Relaxed structures: SrCuIn3

In SrCuIn3, one Sr atom in 5 was replaced by Ba or La. All runs used one cell of 25 atoms, in which the atoms and the lattice relaxed.

SrCuIn3 (I4mm), relaxed in BEEF-vdW (VASP) (doubtful: the k-mesh, or the interpolation on it, may be too coarse):
{"group": "I4mm", "cell": {"a": 4.661, "c": 12.242}, "sites": [["Cu", "2a", 0, 0, 0.3865], ["In", "2a", 0, 0, 0.6013], ["In", "4b", 0, 0.5, 0.2667], ["Sr", "2a", 0, 0, 0.9987]]}

Ba substituting for Sr in SrCuIn3 (I4mm), 1 in 5, relaxed in r2SCAN (our DFT code):
{"group": "I4", "cell": {"a": 10.346, "c": 11.766}, "sites": [["Ba", "2a", 0, 0, 0.5949], ["Cu", "2a", 0, 0, 0.2197], ["Cu", "8c", 0.101, 0.6992, 0.7178], ["In", "2a", 0, 0, 0.9992], ["In", "4b", 0, 0.5, 0.3316], ["In", "8c", 0.0998, 0.2003, 0.8336], ["In", "8c", 0.1003, 0.2007, 0.3336], ["In", "8c", 0.1007, 0.6962, 0.4977], ["Sr", "8c", 0.1008, 0.7009, 0.0983]]}

Ba substituting for Sr in SrCuIn3 (I4mm), 1 in 5, relaxed in PBEsol (our DFT code):
{"group": "I4", "cell": {"a": 10.216, "c": 11.719}, "sites": [["Ba", "2a", 0, 0, 0.5951], ["Cu", "2a", 0, 0, 0.2187], ["Cu", "8c", 0.1013, 0.6994, 0.7168], ["In", "2a", 0, 0, 0.9998], ["In", "4b", 0, 0.5, 0.3313], ["In", "8c", 0.0995, 0.2002, 0.8331], ["In", "8c", 0.1003, 0.2005, 0.3339], ["In", "8c", 0.1007, 0.6961, 0.4984], ["Sr", "8c", 0.1007, 0.7011, 0.0991]]}

Ba substituting for Sr in SrCuIn3 (I4mm), 1 in 5, relaxed in BEEF-vdW (VASP):
{"group": "I4", "cell": {"a": 10.642, "c": 11.905}, "sites": [["Ba", "2a", 0, 0, 0.5944], ["Cu", "2a", 0, 0, 0.2204], ["Cu", "8c", 0.1016, 0.6997, 0.7186], ["In", "2a", 0, 0, 0.9991], ["In", "4b", 0, 0.5, 0.3309], ["In", "8c", 0.0994, 0.2004, 0.8333], ["In", "8c", 0.1004, 0.2005, 0.3341], ["In", "8c", 0.1005, 0.696, 0.4979], ["Sr", "8c", 0.101, 0.7013, 0.0976]]}

Ba substituting for Sr in SrCuIn3 (I4mm), 1 in 5, relaxed in HSE06 (our DFT code):
{"group": "I4", "cell": {"a": 10.251, "c": 12.147}, "sites": [["Ba", "2a", 0, 0, 0.5979], ["Cu", "2a", 0, 0, 0.2144], ["Cu", "8c", 0.1016, 0.6984, 0.7128], ["In", "2a", 0, 0, 0.9976], ["In", "4b", 0, 0.5, 0.333], ["In", "8c", 0.0996, 0.2003, 0.8341], ["In", "8c", 0.1001, 0.2004, 0.3356], ["In", "8c", 0.1009, 0.6959, 0.4968], ["Sr", "8c", 0.1006, 0.7013, 0.1022]]}

La substituting for Sr in SrCuIn3 (I4mm), 1 in 5, relaxed in r2SCAN (our DFT code) (doubtful: the k-mesh, or the interpolation on it, may be too coarse):
{"group": "I4", "cell": {"a": 10.173, "c": 11.896}, "sites": [["Cu", "2a", 0, 0, 0.2153], ["Cu", "8c", 0.0988, 0.7018, 0.7146], ["In", "2a", 0, 0, 0.999], ["In", "4b", 0, 0.5, 0.3337], ["In", "8c", 0.0996, 0.7024, 0.4988], ["In", "8c", 0.1001, 0.2001, 0.333], ["In", "8c", 0.1004, 0.1997, 0.8338], ["La", "2a", 0, 0, 0.601], ["Sr", "8c", 0.099, 0.6999, 0.0995]]}

La substituting for Sr in SrCuIn3 (I4mm), 1 in 5, relaxed in PBEsol (our DFT code) (doubtful: the k-mesh, or the interpolation on it, may be too coarse):
{"group": "I4", "cell": {"a": 10.079, "c": 11.784}, "sites": [["Cu", "2a", 0, 0, 0.2158], ["Cu", "8c", 0.0992, 0.7018, 0.7146], ["In", "2a", 0, 0, 0.9999], ["In", "4b", 0, 0.5, 0.3332], ["In", "8c", 0.0997, 0.702, 0.4992], ["In", "8c", 0.1, 0.1995, 0.8334], ["In", "8c", 0.1001, 0.2002, 0.3332], ["La", "2a", 0, 0, 0.6002], ["Sr", "8c", 0.0992, 0.7, 0.0994]]}

La substituting for Sr in SrCuIn3 (I4mm), 1 in 5, relaxed in BEEF-vdW (VASP) (doubtful: the k-mesh, or the interpolation on it, may be too coarse):
{"group": "I4", "cell": {"a": 10.398, "c": 12.137}, "sites": [["Cu", "2a", 0, 0, 0.2142], ["Cu", "8c", 0.0987, 0.7016, 0.7139], ["In", "2a", 0, 0, 0.9989], ["In", "4b", 0, 0.5, 0.3344], ["In", "8c", 0.0998, 0.7034, 0.499], ["In", "8c", 0.0999, 0.1999, 0.333], ["In", "8c", 0.1004, 0.1994, 0.8334], ["La", "2a", 0, 0, 0.6023], ["Sr", "8c", 0.0991, 0.6995, 0.1]]}

La substituting for Sr in SrCuIn3 (I4mm), 1 in 5, relaxed in HSE06 (our DFT code) (doubtful: the k-mesh, or the interpolation on it, may be too coarse):
{"group": "I4", "cell": {"a": 10.169, "c": 12.065}, "sites": [["Cu", "2a", 0, 0, 0.2125], ["Cu", "8c", 0.099, 0.7017, 0.7125], ["In", "2a", 0, 0, 0.9974], ["In", "4b", 0, 0.5, 0.335], ["In", "8c", 0.0995, 0.7023, 0.4979], ["In", "8c", 0.1, 0.1998, 0.3343], ["In", "8c", 0.1004, 0.1998, 0.8344], ["La", "2a", 0, 0, 0.6022], ["Sr", "8c", 0.0991, 0.7002, 0.1008]]}
